Relaxed structures: EuI3O9

In EuI3O9, every Eu atom was replaced by Y, Gd or Lu. Each began in the structure of EuI3O9, and the atoms and the lattice relaxed within its symmetry.

EuI3O9 (P21/c), spin-polarized, relaxed in PBEsol:
{"group": "P2_1/c", "cell": {"a": 8.738, "b": 5.785, "c": 16.463, "beta": 114.91}, "sites": [["Eu", "4e", 0.1369, 0.7354, 0.5971], ["I", "4e", 0.069, 0.6855, 0.8478], ["I", "4e", 0.3604, 0.1446, 0.0218], ["I", "4e", 0.4156, 0.0974, 0.2981], ["O", "4e", 0.0625, 0.565, 0.2089], ["O", "4e", 0.0869, 0.5736, 0.9567], ["O", "4e", 0.1084, 0.1137, 0.1737], ["O", "4e", 0.1307, 0.0768, 0.9864], ["O", "4e", 0.3277, 0.095, 0.3819], ["O", "4e", 0.3457, 0.6933, 0.7547], ["O", "4e", 0.3647, 0.5987, 0.4467], ["O", "4e", 0.3669, 0.002, 0.6296], ["O", "4e", 0.4042, 0.5283, 0.6227]]}

EuI3O9 (P21/c), spin-polarized, relaxed in r2SCAN:
{"group": "P2_1/c", "cell": {"a": 8.784, "b": 5.913, "c": 16.702, "beta": 114.64}, "sites": [["Eu", "4e", 0.1384, 0.73, 0.598], ["I", "4e", 0.0697, 0.6839, 0.8506], ["I", "4e", 0.3586, 0.1417, 0.0221], ["I", "4e", 0.4176, 0.0961, 0.3001], ["O", "4e", 0.0638, 0.5573, 0.202], ["O", "4e", 0.0946, 0.5878, 0.9594], ["O", "4e", 0.0965, 0.1085, 0.1705], ["O", "4e", 0.1317, 0.0939, 0.9896], ["O", "4e", 0.3348, 0.0942, 0.3833], ["O", "4e", 0.3449, 0.6823, 0.7555], ["O", "4e", 0.3603, 0.5876, 0.4469], ["O", "4e", 0.3662, 0.5058, 0.1323], ["O", "4e", 0.4013, 0.5269, 0.6201]]}

EuI3O9 (P21/c), spin-polarized, relaxed in HSE06:
{"group": "P2_1/c", "cell": {"a": 8.83, "b": 6.152, "c": 16.839, "beta": 114.62}, "sites": [["Eu", "4e", 0.1494, 0.7058, 0.6039], ["I", "4e", 0.0748, 0.6827, 0.8593], ["I", "4e", 0.3561, 0.1423, 0.0201], ["I", "4e", 0.4146, 0.1028, 0.3023], ["O", "4e", 0.0562, 0.5525, 0.184], ["O", "4e", 0.0873, 0.1137, 0.1671], ["O", "4e", 0.1189, 0.6294, 0.9712], ["O", "4e", 0.1324, 0.1224, 0.9892], ["O", "4e", 0.3361, 0.0933, 0.3852], ["O", "4e", 0.3407, 0.6602, 0.7546], ["O", "4e", 0.3551, 0.5689, 0.4441], ["O", "4e", 0.3714, 0.5228, 0.1358], ["O", "4e", 0.3978, 0.5206, 0.6165]]}

YI3O9 (P21/c), relaxed in PBEsol:
{"group": "P2_1/c", "cell": {"a": 8.636, "b": 5.86, "c": 16.253, "beta": 114.73}, "sites": [["I", "4e", 0.0753, 0.6836, 0.8522], ["I", "4e", 0.36, 0.1517, 0.0224], ["I", "4e", 0.4183, 0.0999, 0.2984], ["O", "4e", 0.0587, 0.5686, 0.1963], ["O", "4e", 0.1012, 0.1093, 0.1729], ["O", "4e", 0.1089, 0.6032, 0.967], ["O", "4e", 0.1282, 0.1048, 0.9888], ["O", "4e", 0.3376, 0.0913, 0.387], ["O", "4e", 0.3439, 0.6872, 0.7558], ["O", "4e", 0.3579, 0.5825, 0.4432], ["O", "4e", 0.3611, 0.503, 0.1336], ["O", "4e", 0.3997, 0.5284, 0.6225], ["Y", "4e", 0.1433, 0.7173, 0.6008]]}

YI3O9 (P21/c), relaxed in r2SCAN:
{"group": "P2_1/c", "cell": {"a": 8.728, "b": 6.042, "c": 16.527, "beta": 114.65}, "sites": [["I", "4e", 0.0762, 0.6877, 0.8571], ["I", "4e", 0.3553, 0.1487, 0.0208], ["I", "4e", 0.4183, 0.0978, 0.3013], ["O", "4e", 0.0568, 0.555, 0.1868], ["O", "4e", 0.0913, 0.1061, 0.1692], ["O", "4e", 0.1207, 0.6284, 0.9716], ["O", "4e", 0.1272, 0.1279, 0.9876], ["O", "4e", 0.3426, 0.6747, 0.756], ["O", "4e", 0.344, 0.0859, 0.3889], ["O", "4e", 0.3526, 0.5658, 0.4412], ["O", "4e", 0.3631, 0.5127, 0.1368], ["O", "4e", 0.3923, 0.526, 0.6173], ["Y", "4e", 0.1469, 0.7131, 0.6041]]}

GdI3O9 (P21/c), spin-polarized, relaxed in PBEsol:
{"group": "P2_1/c", "cell": {"a": 8.695, "b": 5.805, "c": 16.401, "beta": 114.83}, "sites": [["Gd", "4e", 0.1395, 0.7286, 0.599], ["I", "4e", 0.0721, 0.6857, 0.8496], ["I", "4e", 0.3604, 0.1476, 0.0226], ["I", "4e", 0.4177, 0.0959, 0.2985], ["O", "4e", 0.0611, 0.5657, 0.2038], ["O", "4e", 0.0951, 0.5862, 0.9605], ["O", "4e", 0.1045, 0.1088, 0.1732], ["O", "4e", 0.13, 0.0919, 0.9887], ["O", "4e", 0.3329, 0.0902, 0.3841], ["O", "4e", 0.3453, 0.6933, 0.7547], ["O", "4e", 0.3604, 0.5905, 0.445], ["O", "4e", 0.3636, 0.0038, 0.6313], ["O", "4e", 0.4022, 0.5317, 0.6224]]}

GdI3O9 (P21/c), spin-polarized, relaxed in r2SCAN:
{"group": "P2_1/c", "cell": {"a": 8.781, "b": 6.004, "c": 16.627, "beta": 114.6}, "sites": [["Gd", "4e", 0.1444, 0.7176, 0.6019], ["I", "4e", 0.0741, 0.6856, 0.8544], ["I", "4e", 0.3573, 0.1456, 0.0215], ["I", "4e", 0.4181, 0.0965, 0.3011], ["O", "4e", 0.058, 0.5568, 0.1927], ["O", "4e", 0.0928, 0.1085, 0.1697], ["O", "4e", 0.1112, 0.6133, 0.9668], ["O", "4e", 0.1306, 0.1154, 0.9894], ["O", "4e", 0.3406, 0.0884, 0.3867], ["O", "4e", 0.3429, 0.6771, 0.7556], ["O", "4e", 0.3555, 0.574, 0.4437], ["O", "4e", 0.3654, 0.5087, 0.1352], ["O", "4e", 0.3973, 0.5267, 0.6186]]}

GdI3O9 (P21/c), spin-polarized, relaxed in HSE06:
{"group": "P2_1/c", "cell": {"a": 8.8, "b": 6.172, "c": 16.844, "beta": 114.58}, "sites": [["Gd", "4e", 0.1482, 0.7108, 0.605], ["I", "4e", 0.0754, 0.688, 0.8598], ["I", "4e", 0.3544, 0.1441, 0.0193], ["I", "4e", 0.4152, 0.0993, 0.3024], ["O", "4e", 0.056, 0.5469, 0.183], ["O", "4e", 0.0879, 0.1095, 0.1671], ["O", "4e", 0.1206, 0.6361, 0.9719], ["O", "4e", 0.1296, 0.1324, 0.9861], ["O", "4e", 0.3374, 0.0882, 0.3856], ["O", "4e", 0.3429, 0.6635, 0.7549], ["O", "4e", 0.3534, 0.5641, 0.4426], ["O", "4e", 0.3695, 0.5217, 0.1361], ["O", "4e", 0.3913, 0.5211, 0.6142]]}

LuI3O9 (P21/c), relaxed in PBEsol:
{"group": "P2_1/c", "cell": {"a": 8.567, "b": 5.912, "c": 16.112, "beta": 114.62}, "sites": [["I", "4e", 0.0782, 0.6843, 0.8556], ["I", "4e", 0.3585, 0.1549, 0.022], ["I", "4e", 0.4187, 0.1022, 0.2985], ["Lu", "4e", 0.1464, 0.7094, 0.6034], ["O", "4e", 0.0569, 0.5678, 0.1887], ["O", "4e", 0.0988, 0.1073, 0.1721], ["O", "4e", 0.1217, 0.6211, 0.9735], ["O", "4e", 0.1248, 0.1178, 0.988], ["O", "4e", 0.3416, 0.0906, 0.3897], ["O", "4e", 0.3427, 0.6833, 0.7568], ["O", "4e", 0.3553, 0.5737, 0.4407], ["O", "4e", 0.3584, 0.5082, 0.136], ["O", "4e", 0.3953, 0.5271, 0.622]]}

LuI3O9 (P21/c), relaxed in r2SCAN:
{"group": "P2_1/c", "cell": {"a": 8.666, "b": 6.14, "c": 16.372, "beta": 114.81}, "sites": [["I", "4e", 0.0742, 0.7062, 0.858], ["I", "4e", 0.3497, 0.1536, 0.0185], ["I", "4e", 0.4155, 0.0884, 0.3011], ["Lu", "4e", 0.1501, 0.7297, 0.6099], ["O", "4e", 0.0666, 0.528, 0.1855], ["O", "4e", 0.0916, 0.0849, 0.1698], ["O", "4e", 0.1204, 0.1692, 0.9773], ["O", "4e", 0.1235, 0.6567, 0.9744], ["O", "4e", 0.3422, 0.0754, 0.3896], ["O", "4e", 0.3459, 0.5501, 0.4358], ["O", "4e", 0.346, 0.6839, 0.7577], ["O", "4e", 0.3622, 0.5123, 0.1365], ["O", "4e", 0.3714, 0.5263, 0.6117]]}

LuI3O9 (P21/c), relaxed in HSE06:
{"group": "P2_1/c", "cell": {"a": 8.703, "b": 6.268, "c": 16.64, "beta": 114.81}, "sites": [["I", "4e", 0.0698, 0.7097, 0.8607], ["I", "4e", 0.3449, 0.1533, 0.0143], ["I", "4e", 0.4108, 0.0877, 0.3005], ["Lu", "4e", 0.1542, 0.7307, 0.6116], ["O", "4e", 0.0722, 0.5148, 0.1812], ["O", "4e", 0.0901, 0.0823, 0.1688], ["O", "4e", 0.1194, 0.1859, 0.9698], ["O", "4e", 0.1202, 0.6717, 0.975], ["O", "4e", 0.3321, 0.0753, 0.3844], ["O", "4e", 0.3446, 0.5471, 0.4358], ["O", "4e", 0.3491, 0.6769, 0.7557], ["O", "4e", 0.3594, 0.515, 0.6056], ["O", "4e", 0.3689, 0.5244, 0.1347]]}

LuI3O9 (P21/c), held on the lattice of EuI3O9, relaxed in PBEsol:
{"group": "P2_1/c", "cell": {"a": 8.738, "b": 5.786, "c": 16.463, "beta": 114.91}, "sites": [["I", "4e", 0.076, 0.6828, 0.8575], ["I", "4e", 0.3547, 0.1538, 0.0195], ["I", "4e", 0.4218, 0.1028, 0.3003], ["Lu", "4e", 0.1479, 0.7069, 0.6019], ["O", "4e", 0.0534, 0.5771, 0.1864], ["O", "4e", 0.101, 0.1102, 0.1705], ["O", "4e", 0.1194, 0.6161, 0.9731], ["O", "4e", 0.1249, 0.1123, 0.9874], ["O", "4e", 0.3427, 0.0839, 0.3877], ["O", "4e", 0.3463, 0.6836, 0.7528], ["O", "4e", 0.3564, 0.58, 0.4417], ["O", "4e", 0.3594, 0.5048, 0.1343], ["O", "4e", 0.3946, 0.5269, 0.6187]]}

LuI3O9 (P21/c), held on the lattice of EuI3O9, relaxed in r2SCAN:
{"group": "P2_1/c", "cell": {"a": 8.784, "b": 5.913, "c": 16.7, "beta": 114.63}, "sites": [["I", "4e", 0.0765, 0.6901, 0.861], ["I", "4e", 0.3483, 0.1528, 0.0179], ["I", "4e", 0.421, 0.0985, 0.3023], ["Lu", "4e", 0.1501, 0.7108, 0.6048], ["O", "4e", 0.0544, 0.5598, 0.1805], ["O", "4e", 0.093, 0.1029, 0.1667], ["O", "4e", 0.1218, 0.1347, 0.9851], ["O", "4e", 0.1252, 0.6352, 0.9753], ["O", "4e", 0.3448, 0.676, 0.7531], ["O", "4e", 0.3472, 0.077, 0.3888], ["O", "4e", 0.3501, 0.564, 0.4398], ["O", "4e", 0.3616, 0.5105, 0.1371], ["O", "4e", 0.3851, 0.5252, 0.6135]]}

LuI3O9 (P21/c), held on the lattice of EuI3O9, relaxed in HSE06:
{"group": "P2_1/c", "cell": {"a": 8.829, "b": 6.152, "c": 16.841, "beta": 114.6}, "sites": [["I", "4e", 0.0687, 0.7097, 0.8617], ["I", "4e", 0.341, 0.1545, 0.0122], ["I", "4e", 0.4141, 0.0885, 0.3018], ["Lu", "4e", 0.1548, 0.7284, 0.6106], ["O", "4e", 0.07, 0.5197, 0.1801], ["O", "4e", 0.0914, 0.082, 0.1681], ["O", "4e", 0.1166, 0.6704, 0.9745], ["O", "4e", 0.1185, 0.1825, 0.9688], ["O", "4e", 0.3336, 0.0708, 0.3834], ["O", "4e", 0.345, 0.5512, 0.4365], ["O", "4e", 0.3518, 0.6768, 0.7534], ["O", "4e", 0.358, 0.5137, 0.6036], ["O", "4e", 0.3695, 0.5219, 0.134]]}
